Relaxed structures: Ga2AlBAs4

In Ga2AlBAs4, one As atom in 36 (site 1 of 4) was replaced by C or S. All runs used one cell of 72 atoms, in which the atoms and the lattice relaxed.

Ga2AlBAs4 (Cm), relaxed in r2SCAN+D3(BJ):
{"group": "Cm", "cell": {"a": 12.702, "b": 3.825, "c": 6.699, "beta": 99.55}, "sites": [["Al", "2a", 0.0004, 0.5, 0.4982], ["As", "2a", 0.1669, 0, 0.0569], ["As", "2a", 0.1935, 0.5, 0.5644], ["As", "2a", 0.4404, 0.5, 0.2806], ["As", "2a", 0.4479, 0, 0.8433], ["B", "2a", 0.0008, 0, 0.0045], ["Ga", "2a", 0.2463, 0.5, 0.2386], ["Ga", "2a", 0.2538, 0, 0.7636]]}

C substituting for As (site 1 of 4) in Ga2AlBAs4 (Cm), 1 in 36, relaxed in r2SCAN:
72
Lattice="0 -11.4203 0 7.4925 5.7102 -6.5732 11.5861 0 6.6457" pbc="T T T"
B 7.494 -5.71 -6.567
As 6.414 -5.71 -4.736
As 6.408 -1.908 -4.736
As 6.408 1.908 -4.736
Al 6.931 -3.81 -3.281
Al 6.927 0 -3.283
Al 6.931 3.81 -3.281
As 9.308 -3.788 -2.823
As 9.307 0 -2.847
As 9.308 3.788 -2.823
Ga 3.51 0 -1.564
Ga 3.506 -7.619 -1.545
Ga 9.906 -5.71 -1.538
Ga 3.506 -3.801 -1.545
Ga 9.849 -1.879 -1.468
Ga 16.195 0 -1.492
Ga 9.849 1.879 -1.468
As 5.879 -7.619 -1.002
As 12.292 -5.71 -1.025
As 5.879 -3.801 -1.002
As 12.228 -1.902 -0.984
As 5.879 0 -1
As 12.228 1.902 -0.984
B 6.376 -5.71 0.049
B 6.379 -9.512 0.086
B 12.735 -7.594 0.08
B 12.735 -3.826 0.08
B 6.379 -1.908 0.086
B 19.057 -1.93 0.086
B 12.672 0 0.101
B 19.057 1.93 0.086
As 14.798 -3.833 0.334
As 14.798 3.833 0.334
As 2.045 -7.644 0.372
As 8.434 -5.71 0.387
As 2.045 -3.776 0.372
As 2.059 0 0.374
As 14.736 0 0.439
As 8.418 -1.846 0.479
As 8.418 1.846 0.479
Ga 2.907 -9.536 1.619
Ga 9.222 -7.614 1.619
Ga 2.85 -5.71 1.568
Ga 15.577 -5.71 1.618
Ga 9.222 -3.806 1.619
Ga 2.907 -1.885 1.619
Ga 15.587 -1.935 1.584
Ga 15.587 1.935 1.584
As 5.335 -9.569 1.921
As 11.647 -7.616 1.892
As 5.277 -5.71 1.86
As 11.647 -3.804 1.892
As 5.335 -1.851 1.921
As 11.553 0 1.926
Ga 9.045 0 1.977
Al 5.815 -7.613 3.313
Al 12.155 -5.71 3.339
Al 5.815 -3.808 3.313
Al 12.158 -1.889 3.345
Al 12.158 1.889 3.345
Al 6.187 0 3.392
As 14.547 -1.913 3.745
As 14.547 1.913 3.745
As 8.193 -7.667 3.773
As 14.539 -5.71 3.772
As 8.193 -3.753 3.773
C 8.144 0 3.755
Ga 8.637 -9.817 4.849
Ga 8.637 -1.603 4.849
As 11.031 -9.561 5.575
As 11.086 -5.71 5.61
As 11.031 -1.859 5.575

C substituting for As (site 1 of 4) in Ga2AlBAs4 (Cm), 1 in 36, relaxed in PBEsol:
72
Lattice="0 -11.3729 0 7.4746 5.6865 -6.561 11.5638 0 6.6395" pbc="T T T"
B 7.473 -5.686 -6.56
As 6.398 -5.686 -4.74
As 6.396 -1.899 -4.738
As 6.396 1.899 -4.738
Al 6.908 -7.578 -3.271
Al 6.908 -3.795 -3.271
Al 6.909 0 -3.271
As 9.288 -3.769 -2.815
As 9.293 0 -2.841
As 9.288 3.769 -2.815
Ga 3.504 0 -1.553
Ga 3.502 -7.587 -1.534
Ga 9.889 -5.686 -1.529
Ga 3.502 -3.785 -1.534
Ga 9.83 -1.87 -1.453
Ga 16.161 0 -1.471
Ga 9.83 1.87 -1.453
As 5.871 -7.589 -0.984
As 12.272 -5.686 -1.013
As 5.871 -3.784 -0.984
As 12.206 -1.895 -0.967
As 5.87 0 -0.982
As 12.206 1.895 -0.967
B 6.36 -5.686 0.044
B 6.362 -9.473 0.082
B 12.705 -7.565 0.076
B 12.705 -3.808 0.076
B 6.362 -1.9 0.082
B 19.013 -1.924 0.085
B 12.639 0 0.101
B 19.013 1.924 0.085
As 14.758 -3.816 0.33
As 14.758 3.816 0.33
As 2.028 -7.616 0.37
As 8.407 -5.686 0.384
As 2.028 -3.757 0.37
As 2.044 0 0.374
As 14.689 0 0.447
As 8.39 -1.832 0.483
As 8.39 1.832 0.483
Ga 2.905 -9.496 1.617
Ga 9.205 -7.582 1.615
Ga 2.844 -5.686 1.559
Ga 15.543 -5.686 1.614
Ga 9.205 -3.791 1.615
Ga 2.905 -1.876 1.617
Ga 15.557 -1.929 1.582
Ga 15.557 1.929 1.582
As 5.267 -5.686 1.844
As 5.33 -9.535 1.912
As 11.626 -7.586 1.879
As 11.626 -3.787 1.879
As 5.33 -1.838 1.912
As 11.525 0 1.912
Ga 9.028 0 1.981
Al 5.803 -7.58 3.312
Al 12.125 -5.686 3.34
Al 5.803 -3.793 3.312
Al 12.131 -1.88 3.347
Al 12.131 1.88 3.347
Al 6.185 0 3.395
As 14.523 -1.906 3.742
As 14.523 1.906 3.742
As 8.185 -7.635 3.773
As 14.514 -5.686 3.77
As 8.185 -3.738 3.773
C 8.142 0 3.757
Ga 8.626 -9.777 4.848
Ga 8.626 -1.596 4.848
As 11.01 -9.519 5.583
As 11.068 -5.686 5.619
As 11.01 -1.854 5.583

C substituting for As (site 1 of 4) in Ga2AlBAs4 (Cm), 1 in 36, relaxed in r2SCAN+D3(BJ):
72
Lattice="0 -11.3627 0 7.4593 5.6813 -6.5446 11.536 0 6.618" pbc="T T T"
B 7.46 -5.681 -6.54
As 6.385 -5.681 -4.715
As 6.379 -1.898 -4.715
As 6.379 1.898 -4.715
Al 6.898 -3.791 -3.265
Al 6.895 0 -3.266
Al 6.898 3.791 -3.265
As 9.266 -3.768 -2.81
As 9.267 0 -2.835
As 9.266 3.768 -2.81
Ga 3.494 0 -1.556
Ga 3.492 -7.581 -1.537
Ga 9.864 -5.681 -1.53
Ga 3.492 -3.782 -1.537
Ga 9.806 -1.87 -1.459
Ga 16.125 0 -1.481
Ga 9.806 1.87 -1.459
As 5.854 -7.581 -0.997
As 12.238 -5.681 -1.023
As 5.854 -3.782 -0.997
As 12.175 -1.893 -0.98
As 5.853 0 -0.995
As 12.175 1.893 -0.98
B 6.348 -5.681 0.046
B 6.35 -9.464 0.084
B 12.679 -7.557 0.077
B 12.679 -3.806 0.077
B 6.35 -1.898 0.084
B 18.973 -1.921 0.085
B 12.615 0 0.099
B 18.973 1.921 0.085
As 14.734 -3.813 0.333
As 14.734 3.813 0.333
As 2.035 -7.607 0.371
As 8.397 -5.681 0.385
As 2.035 -3.756 0.371
As 2.05 0 0.373
As 14.67 0 0.439
As 8.381 -1.835 0.477
As 8.381 1.835 0.477
Ga 2.896 -9.488 1.613
Ga 9.184 -7.575 1.613
Ga 2.839 -5.681 1.561
Ga 15.511 -5.681 1.612
Ga 9.184 -3.787 1.613
Ga 2.896 -1.875 1.613
Ga 15.52 -1.925 1.579
Ga 15.52 1.925 1.579
As 5.312 -9.522 1.914
As 11.597 -7.577 1.884
As 5.254 -5.681 1.851
As 11.597 -3.785 1.884
As 5.312 -1.841 1.914
As 11.501 0 1.917
Ga 9.008 0 1.969
Al 5.789 -7.574 3.301
Al 12.1 -5.681 3.327
Al 5.789 -3.789 3.301
Al 12.103 -1.879 3.332
Al 12.103 1.879 3.332
Al 6.16 0 3.379
As 14.483 -1.903 3.729
C 8.11 0 3.741
As 14.483 1.903 3.729
As 8.158 -7.628 3.758
As 14.475 -5.681 3.757
As 8.158 -3.735 3.758
Ga 8.601 -9.767 4.83
Ga 8.601 -1.596 4.83
As 10.982 -9.512 5.552
As 11.038 -5.681 5.587
As 10.982 -1.85 5.552

S substituting for As (site 1 of 4) in Ga2AlBAs4 (Cm), 1 in 36, relaxed in r2SCAN:
72
Lattice="0 -11.5862 0 7.5133 5.7931 -6.5968 11.581 0 6.6271" pbc="T T T"
B 7.512 -5.793 -6.575
B 7.503 -1.925 -6.574
B 7.503 1.925 -6.574
As 6.442 -5.793 -4.74
As 6.435 -1.931 -4.745
As 6.435 1.931 -4.745
Al 6.937 -3.859 -3.303
Al 6.937 0 -3.306
Al 6.937 3.859 -3.303
As 9.323 -3.855 -2.85
As 9.324 0 -2.862
As 9.323 3.855 -2.85
Ga 3.511 -7.727 -1.556
Ga 9.885 -5.793 -1.562
Ga 3.511 -3.86 -1.556
Ga 3.512 0 -1.568
Ga 16.241 -3.839 -1.524
Ga 9.874 -1.921 -1.541
Ga 16.234 0 -1.522
Ga 9.874 1.921 -1.541
Ga 16.241 3.839 -1.524
As 5.89 -7.725 -1.015
As 12.275 -5.793 -1.015
As 5.89 -3.861 -1.015
As 12.251 -1.929 -1.003
As 5.889 0 -1.017
As 12.251 1.929 -1.003
B 6.357 -9.656 0.035
B 12.725 -7.726 0.034
B 6.366 -5.793 0.03
B 12.725 -3.861 0.034
B 6.357 -1.93 0.035
B 12.705 0 0.042
As 2.057 -7.733 0.376
As 8.431 -5.793 0.38
As 2.057 -3.853 0.376
As 14.784 -3.881 0.392
As 8.413 -1.938 0.407
As 2.063 0 0.376
As 14.77 0 0.404
As 8.413 1.938 0.407
As 14.784 3.881 0.392
Ga 2.856 -9.66 1.591
Ga 9.236 -7.713 1.583
Ga 2.847 -5.793 1.572
Ga 15.597 -5.793 1.614
Ga 9.236 -3.874 1.583
Ga 2.856 -1.926 1.591
Ga 15.593 -1.932 1.584
Ga 9.22 0 1.564
Ga 15.593 1.932 1.584
As 5.302 -9.658 1.877
As 11.659 -7.72 1.871
As 5.282 -5.793 1.857
As 11.659 -3.866 1.871
As 5.302 -1.928 1.877
As 11.641 0 1.899
Al 5.778 -7.715 3.304
Al 12.161 -5.793 3.313
Al 5.778 -3.871 3.304
Al 12.168 -1.94 3.307
Al 5.819 0 3.305
Al 12.168 1.94 3.307
As 8.172 -7.728 3.731
As 8.172 -3.858 3.731
As 14.551 -1.936 3.745
S 8.161 0 3.739
As 14.551 1.936 3.745
As 14.545 -5.793 3.763
As 11.111 -9.682 5.586
As 11.105 -5.793 5.599
As 11.111 -1.904 5.586

S substituting for As (site 1 of 4) in Ga2AlBAs4 (Cm), 1 in 36, relaxed in PBEsol:
72
Lattice="0 -11.5409 0 7.4964 5.7704 -6.585 11.5558 0 6.6162" pbc="T T T"
B 7.494 -5.77 -6.567
B 7.483 -1.922 -6.57
B 7.483 1.922 -6.57
As 6.424 -1.924 -4.75
As 6.424 1.924 -4.75
As 6.431 -5.77 -4.745
Al 6.917 -3.844 -3.295
Al 13.256 -1.912 -3.283
Al 6.918 0 -3.298
Al 13.256 1.912 -3.283
Al 6.917 3.844 -3.295
As 9.308 0 -2.858
As 9.305 -3.838 -2.844
As 9.305 3.838 -2.844
Ga 9.865 -5.77 -1.554
Ga 3.507 0 -1.559
Ga 3.506 -7.697 -1.546
Ga 3.506 -3.844 -1.546
Ga 16.206 -3.831 -1.519
Ga 9.853 -1.911 -1.528
Ga 16.2 0 -1.51
Ga 9.853 1.911 -1.528
Ga 16.206 3.831 -1.519
As 5.881 -7.695 -1
As 12.252 -5.77 -1
As 5.881 -3.846 -1
As 12.227 -1.921 -0.987
As 5.88 0 -1.002
As 12.227 1.921 -0.987
B 6.34 -9.618 0.031
B 12.694 -7.695 0.03
B 6.35 -5.77 0.024
B 12.694 -3.846 0.03
B 6.34 -1.923 0.031
B 12.672 0 0.041
As 2.041 -7.705 0.373
As 8.403 -5.77 0.377
As 14.741 -3.867 0.389
As 2.041 -3.836 0.373
As 8.383 -1.931 0.408
As 2.05 0 0.374
As 14.724 0 0.404
As 8.383 1.931 0.408
As 14.741 3.867 0.389
Ga 2.853 -9.623 1.587
Ga 9.218 -7.681 1.577
Ga 2.84 -5.77 1.563
Ga 15.566 -5.77 1.61
Ga 9.218 -3.86 1.577
Ga 2.853 -1.918 1.587
Ga 15.562 -1.925 1.575
Ga 9.198 0 1.567
Ga 15.562 1.925 1.575
As 5.272 -5.77 1.839
As 5.294 -9.619 1.861
As 11.637 -7.689 1.855
As 11.637 -3.851 1.855
As 5.294 -1.922 1.861
As 11.619 0 1.887
Al 12.13 -5.77 3.312
Al 12.141 -1.934 3.305
Al 5.807 0 3.303
Al 12.141 1.934 3.305
As 8.158 -7.697 3.724
As 8.158 -3.844 3.724
As 14.528 -1.929 3.737
S 8.151 0 3.734
As 14.528 1.929 3.737
As 14.518 -5.77 3.758
As 11.091 -9.643 5.589
As 11.084 -5.77 5.603
As 11.091 -1.898 5.589

S substituting for As (site 1 of 4) in Ga2AlBAs4 (Cm), 1 in 36, relaxed in r2SCAN+D3(BJ):
72
Lattice="0 -11.5302 0 7.4803 5.7651 -6.5669 11.5292 0 6.5961" pbc="T T T"
B 7.478 -5.765 -6.547
B 7.469 -1.917 -6.547
B 7.469 1.917 -6.547
As 6.414 -5.765 -4.719
As 6.406 -1.922 -4.724
As 6.406 1.922 -4.724
Al 6.905 -3.841 -3.287
Al 6.904 0 -3.29
Al 6.905 3.841 -3.287
As 9.281 -3.836 -2.837
As 9.282 0 -2.85
As 9.281 3.836 -2.837
Ga 9.842 -5.765 -1.554
Ga 3.497 0 -1.56
Ga 3.496 -7.689 -1.548
Ga 3.496 -3.841 -1.548
Ga 16.169 -3.823 -1.519
Ga 9.83 -1.911 -1.532
Ga 16.162 0 -1.515
Ga 9.83 1.911 -1.532
Ga 16.169 3.823 -1.519
As 5.864 -7.688 -1.011
As 12.221 -5.765 -1.011
As 5.864 -3.842 -1.011
As 12.196 -1.919 -0.999
As 5.863 0 -1.013
As 12.196 1.919 -0.999
B 6.328 -9.609 0.032
B 12.667 -7.688 0.031
B 6.337 -5.765 0.027
B 12.667 -3.842 0.031
B 6.328 -1.921 0.032
B 12.647 0 0.039
As 2.047 -7.696 0.374
As 8.394 -5.765 0.378
As 14.718 -3.863 0.389
As 2.047 -3.834 0.374
As 8.375 -1.929 0.406
As 2.054 0 0.375
As 14.703 0 0.402
As 8.375 1.929 0.406
As 14.718 3.863 0.389
Ga 2.846 -9.614 1.584
Ga 9.197 -7.675 1.575
Ga 2.835 -5.765 1.564
Ga 15.53 -5.765 1.606
Ga 9.197 -3.855 1.575
Ga 2.846 -1.917 1.584
Ga 15.525 -1.923 1.575
Ga 9.18 0 1.559
Ga 15.525 1.923 1.575
As 5.258 -5.765 1.848
As 5.278 -9.611 1.868
As 11.608 -7.683 1.861
As 11.608 -3.847 1.861
As 5.278 -1.919 1.868
As 11.589 0 1.891
Al 5.75 -7.677 3.29
Al 12.105 -5.765 3.299
Al 5.75 -3.853 3.29
Al 12.113 -1.931 3.292
Al 5.792 0 3.291
Al 12.113 1.931 3.292
As 8.135 -7.691 3.713
As 14.48 -5.765 3.745
As 8.135 -3.839 3.713
As 14.487 -1.927 3.726
S 8.126 0 3.722
As 14.487 1.927 3.726
As 11.061 -9.636 5.559
As 11.055 -5.765 5.572
As 11.061 -1.894 5.559
